Relaxed structures: Ga5AlSb6

One point defect at a time was put into Ga5AlSb6: Sb vacancy (site 1 of 4); O interstitial; H interstitial. The perfect cell has 24 atoms. Its lattice was held, and the atoms relaxed.

Ga5AlSb6 (Pmm2), relaxed in LDA (CP2K):
{"group": "Pmm2", "cell": {"a": 4.299, "b": 12.876, "c": 6.043}, "sites": [["Al", "1d", 0.5, 0.5, 0.5009], ["Ga", "1a", 0, 0, 0.0001], ["Ga", "2g", 0, 0.3324, 0.0004], ["Ga", "2h", 0.5, 0.1661, 0.5001], ["Sb", "1b", 0, 0.5, 0.752], ["Sb", "1c", 0.5, 0, 0.2493], ["Sb", "2g", 0, 0.1664, 0.7489], ["Sb", "2h", 0.5, 0.3324, 0.2494]]}

A neutral Sb vacancy (site 1 of 4) in Ga5AlSb6 (Pmm2), 24-atom cell, relaxed in r2SCAN (our DFT code):
{"group": "Amm2", "cell": {"a": 13.039, "b": 8.695, "c": 12.251}, "sites": [["Al", "2b", 0.5, 0, 0.4977], ["Al", "2b", 0.5, 0, 0.9947], ["Ga", "4c", 0.1237, 0, 0.5231], ["Ga", "4c", 0.1684, 0, 0.9929], ["Ga", "4d", 0, 0.2205, 0.2664], ["Ga", "8f", 0.3329, 0.247, 0.7438], ["Sb", "2a", 0, 0, 0.1165], ["Sb", "4c", 0.3226, 0, 0.6157], ["Sb", "4c", 0.3325, 0, 0.1216], ["Sb", "4e", 0.5, 0.2497, 0.3692], ["Sb", "8f", 0.1701, 0.242, 0.3782]]}

A neutral Sb vacancy (site 1 of 4) in Ga5AlSb6 (Pmm2), 24-atom cell, relaxed in PBEsol (our DFT code):
{"group": "Amm2", "cell": {"a": 12.999, "b": 8.666, "c": 12.194}, "sites": [["Al", "2b", 0.5, 0, 0.5015], ["Al", "2b", 0.5, 0, 0.9961], ["Ga", "4c", 0.1185, 0, 0.5194], ["Ga", "4c", 0.1675, 0, 0.9932], ["Ga", "4d", 0, 0.2328, 0.2589], ["Ga", "8f", 0.3321, 0.2482, 0.7456], ["Sb", "2a", 0, 0, 0.1173], ["Sb", "4c", 0.3176, 0, 0.6172], ["Sb", "4c", 0.3318, 0, 0.1224], ["Sb", "4e", 0.5, 0.2489, 0.3707], ["Sb", "8f", 0.168, 0.2418, 0.3785]]}

A neutral Sb vacancy (site 1 of 4) in Ga5AlSb6 (Pmm2), 24-atom cell, relaxed in LDA (CP2K):
{"group": "Amm2", "cell": {"a": 12.876, "b": 8.597, "c": 12.086}, "sites": [["Al", "2b", 0.5, 0, 0.5002], ["Al", "2b", 0.5, 0, 0.9958], ["Ga", "4c", 0.1191, 0, 0.5211], ["Ga", "4c", 0.1676, 0, 0.9929], ["Ga", "4d", 0, 0.2322, 0.2593], ["Ga", "8f", 0.332, 0.2481, 0.7452], ["Sb", "2a", 0, 0, 0.1171], ["Sb", "4c", 0.3186, 0, 0.6167], ["Sb", "4c", 0.332, 0, 0.1222], ["Sb", "4e", 0.5, 0.2494, 0.3705], ["Sb", "8f", 0.1683, 0.2414, 0.3789]]}

A neutral O interstitial in Ga5AlSb6 (Pmm2), 24-atom cell, relaxed in r2SCAN (our DFT code):
25
Lattice="-4.3475 0 6.1254 4.3475 0 6.1254 0 13.0386 0" pbc="T T T"
Ga -0.002 0.039 0.019
Ga -0.049 4.332 0.127
Sb 0.06 6.617 1.462
Sb 0.011 10.909 1.521
Sb -0.032 2.165 1.628
Ga -2.187 1.997 3.133
Sb -2.184 8.781 4.494
Sb 2.206 8.801 4.544
Sb 2.202 0.072 4.582
Sb 2.255 4.427 4.552
Sb -2.172 12.942 4.644
Sb -2.164 3.937 4.896
Ga -0.023 8.88 5.973
Ga 0.031 0.115 6.11
Ga 0.127 4.461 6.139
Sb -0.039 6.736 7.47
Sb 0.011 10.977 7.601
Sb 0.049 2.273 7.677
Al 2.141 6.737 8.945
Al -2.115 6.624 9.124
Ga 2.166 10.896 9.122
Ga -2.146 10.96 9.144
Ga -2.142 2.234 9.186
O 1.782 5.255 9.673
Ga 0.04 8.779 12.181

A neutral O interstitial in Ga5AlSb6 (Pmm2), 24-atom cell, relaxed in PBEsol (our DFT code):
25
Lattice="-4.333 0 6.0972 4.333 0 6.0972 0 12.9995 0" pbc="T T T"
Ga 0 0.037 0.026
Ga -0.039 4.314 0.141
Sb 0.069 6.589 1.475
Sb 0.014 10.872 1.524
Sb -0.031 2.151 1.631
Ga -2.19 1.974 3.115
Sb 2.27 4.414 4.532
Sb -2.182 8.737 4.48
Sb 2.207 8.78 4.529
Sb 2.202 0.075 4.562
Sb -2.165 12.886 4.627
Sb -2.155 3.916 4.872
Ga -0.02 8.88 5.937
Ga -4.294 8.747 6.045
Ga 0.034 0.14 6.076
Ga 0.136 4.481 6.09
Sb -0.033 6.741 7.426
Sb 0.045 2.295 7.627
Sb 0.012 10.966 7.561
Al 2.13 6.694 8.909
Ga -2.128 2.229 9.142
Al -2.089 6.606 9.089
Ga 2.155 10.846 9.078
Ga -2.131 10.93 9.104
O 1.684 5.193 9.585

A neutral O interstitial in Ga5AlSb6 (Pmm2), 24-atom cell, relaxed in LDA (CP2K):
25
Lattice="-4.2986 0 6.0432 4.2986 0 6.0432 0 12.8762 0" pbc="T T T"
Ga 0.005 0.028 0.028
Ga -0.027 4.264 0.146
Sb 0.064 6.513 1.48
Sb 0.016 10.76 1.513
Sb -0.025 2.122 1.621
Ga -2.169 1.969 3.088
Sb -2.167 8.651 4.439
Sb 2.189 0.072 4.523
Sb 2.267 4.374 4.492
Sb 2.193 8.692 4.489
Sb -2.147 12.771 4.582
Sb -2.13 3.893 4.827
Ga -0.021 8.799 5.877
Ga 0.036 0.141 6.021
Ga 0.146 4.448 6.03
Ga -4.259 8.649 5.998
Sb -0.032 6.685 7.358
Sb 0.014 10.863 7.491
Sb 0.047 2.28 7.556
Al 2.103 6.63 8.832
Al -2.066 6.543 9.008
Ga 2.138 10.745 8.998
Ga -2.11 10.824 9.023
Ga -2.105 2.208 9.064
O 1.592 5.155 9.484

A neutral H interstitial in Ga5AlSb6 (Pmm2), 24-atom cell, relaxed in r2SCAN (our DFT code):
{"group": "Amm2", "cell": {"a": 13.039, "b": 8.695, "c": 12.251}, "sites": [["Al", "4e", 0.5, 0.1882, 0.2655], ["Ga", "2a", 0, 0, 0.5057], ["Ga", "2a", 0, 0, 0.9971], ["Ga", "4c", 0.3275, 0, 0.9865], ["Ga", "4c", 0.3396, 0, 0.5147], ["Ga", "8f", 0.1647, 0.2452, 0.2503], ["H", "2b", 0.5, 0, 0.334], ["Sb", "2b", 0.5, 0, 0.0954], ["Sb", "2b", 0.5, 0, 0.649], ["Sb", "4c", 0.1665, 0, 0.1208], ["Sb", "4c", 0.1666, 0, 0.63], ["Sb", "4d", 0, 0.2458, 0.3759], ["Sb", "8f", 0.328, 0.2398, 0.3767]]}

A neutral H interstitial in Ga5AlSb6 (Pmm2), 24-atom cell, relaxed in PBEsol (our DFT code):
{"group": "Amm2", "cell": {"a": 12.999, "b": 8.666, "c": 12.194}, "sites": [["Al", "4e", 0.5, 0.1901, 0.2643], ["Ga", "2a", 0, 0, 0.5062], ["Ga", "2a", 0, 0, 0.9967], ["Ga", "4c", 0.327, 0, 0.9857], ["Ga", "4c", 0.3412, 0, 0.5153], ["Ga", "8f", 0.1647, 0.2452, 0.2502], ["H", "2b", 0.5, 0, 0.3362], ["Sb", "2b", 0.5, 0, 0.0945], ["Sb", "2b", 0.5, 0, 0.6522], ["Sb", "4c", 0.1665, 0, 0.1205], ["Sb", "4c", 0.1673, 0, 0.6297], ["Sb", "4d", 0, 0.2454, 0.3758], ["Sb", "8f", 0.3281, 0.239, 0.3767]]}

A neutral H interstitial in Ga5AlSb6 (Pmm2), 24-atom cell, relaxed in LDA (CP2K):
{"group": "Amm2", "cell": {"a": 12.876, "b": 8.597, "c": 12.086}, "sites": [["Al", "4e", 0.5, 0.1904, 0.2645], ["Ga", "2a", 0, 0, 0.5058], ["Ga", "2a", 0, 0, 0.9968], ["Ga", "4c", 0.3272, 0, 0.9862], ["Ga", "4c", 0.3404, 0, 0.5149], ["Ga", "8f", 0.1648, 0.2453, 0.2502], ["H", "2b", 0.5, 0, 0.3354], ["Sb", "2b", 0.5, 0, 0.0954], ["Sb", "2b", 0.5, 0, 0.6513], ["Sb", "4c", 0.1664, 0, 0.1206], ["Sb", "4c", 0.1671, 0, 0.6298], ["Sb", "4d", 0, 0.2456, 0.3758], ["Sb", "8f", 0.3283, 0.2394, 0.3768]]}
